Computed properties of NbRu3CuAl (P4mm)

This crystal was derived from TaRu3CuAl (P4mm; itself made from RuAl by substitution) by replacing Ta by Nb.

How was it computed?
Structure relaxed by PBE in the program VASP. Relaxed separately: the machine-learned potential PET-MAD-S 1.6.

Computing times, on virtual CPUs of a shared server
Method | k-points | One run
PBE (VASP) | 12×12×4 | not given
MS2 (GPAW) | 12×12×4 | 3.8 min on 4 CPUs
PET-MAD-S 1.6 | n/a | under 1 s on 1 CPU
One run is the wall time to compute the 6-atom cell from scratch, at fixed geometry with those k-points, plus any analysis of its bands, orbitals and charges, which differs between methods.

The plasma energy is the unscreened one, from the bands' slopes on the Fermi surface, which was sampled on a fine grid of its own, and not on the k-mesh. It is not the plasmon's energy, which is shifted by transitions between bands. Among metals that have been measured, Drude fits to optical data mostly come within 10% of such values for simple and noble metals. They are up to about 40% lower for transition metals and their compounds, and lower still for strongly correlated ones. The mean over directions is a root mean square. The product ρλ of resistivity and mean free path follows from the Fermi surface alone, which was sampled on a fine grid of its own, and not on the k-mesh. It assumes one mean free path λ for all electrons, and gives neither ρ nor λ by itself. The smaller it is, the less resistivity a thin film's or wire's surfaces add. As a guide to real films it is rough: among metals that have been measured, fits to resistivity against thickness match it for some, and are larger for most, at times tenfold. The mean over directions is a harmonic one, and can be far from the value in any one direction: here the values in the basal plane and along c differ by a factor of up to 1.9.

Where are the atoms?
The crystal is tetragonal (P4mm). Its primitive cell in fractional coordinates:
a, b, c = 3.116, 3.116, 8.804 Å; α, β, γ = 90°, 90°, 90°
Al 0 0 0.0122
Cu 0 0 0.3268
Ru 0.5 0.5 0.1696
Ru 0.5 0.5 0.4919
Ru 0.5 0.5 0.839
Nb 0 0 0.6605

What does the calculation predict?
Property | Method and value
Formation energy (eV/atom) | PBE gives −0.220, PET-MAD-S 1.6 gives −0.267
Volume per atom (Å³) | PBE gives 14.25, PET-MAD-S 1.6 gives 14.05
Drude plasma energy (mean over directions), in eV | PBE gives 4.39
Resistivity times mean free path, ρλ (mean over directions), in 10⁻¹⁶ Ω m² | PBE gives 9.66

It has no band gap in PBE, and the states at the Fermi level are mainly Ru d.

What is known of its stability?
At 0 K, PET-MAD-S 1.6 finds no imaginary vibration in a supercell of 24 atoms.